Computed properties of Na2Cu2CaBi2 (R-3m)

This crystal was derived from Na2Li2CaBi2 (R-3m) by replacing Li by Cu.

The geometry is from r2SCAN (our DFT code, 500 eV cutoff) under symmetry constraints. Values from the hybrid HSE06 (our DFT code), PBEsol (our DFT code) and the machine-learned potential PET-MAD-S 1.6 follow a separate relaxation.

Computing times, on virtual CPUs of a shared AMD EPYC server
Method | k-points | One run
r2SCAN (our DFT code) | 8×8×8 | 57 s on 1 CPU
PBEsol (our DFT code) | 8×8×8 | 48 s on 1 CPU
SCAN+rVV10 (VASP) | 8×8×8 | not given
HISS (our DFT code) | 8×8×8 | 51 s on 12 CPUs
HSE06 (our DFT code) | 8×8×8 | 49 s on 12 CPUs
PET-MAD-S 1.6 | n/a | under 1 s on 1 CPU
One run is the wall time to compute the 7-atom cell from scratch, at fixed geometry with those k-points, plus any analysis of its bands, orbitals and charges, which differs between methods.

HSE06 tends to make a metal's bands too wide and its moments too large, so a GGA is often nearer to measurement. The density of states is a broadened average over interpolated bands, and can be 20% or more from the value at the Fermi level itself.

data_Na2Cu2CaBi2
_symmetry_space_group_name_H-M 'R-3m'
_symmetry_Int_Tables_number 166
_cell_length_a 4.649
_cell_length_b 4.649
_cell_length_c 27.769
_cell_angle_alpha 90
_cell_angle_beta 90
_cell_angle_gamma 120
loop_
_atom_site_label
_atom_site_fract_x
_atom_site_fract_y
_atom_site_fract_z
Cu1 0 0 0.4024
Na1 0 0 0.1335
Ca1 0 0 0
Bi1 0 0 0.2591

At 0 K, PBEsol finds no imaginary vibration at the zone centre.

Property | r2SCAN | HSE06 | PBEsol | PET-MAD-S 1.6
Formation energy (eV/atom) | −0.368 | −0.411 | −0.282 | −0.372
Volume per atom (Å³) | 24.75 | 25.12 | 24.26 | 24.85
Bulk modulus (GPa) | 36 | n/a | 36 | 34
Density of states at E_F (states/eV per atom) | 0.08 | 0.02 | 0.13 | n/a
Shear modulus (GPa) | 25 | n/a | 23 | 23
Debye temperature from elasticity (K) | 228 | n/a | 220 | 223
Highest phonon at Γ (cm⁻¹) | n/a | n/a | 191 | 189

It has no band gap in r2SCAN. It has none in HSE06 either.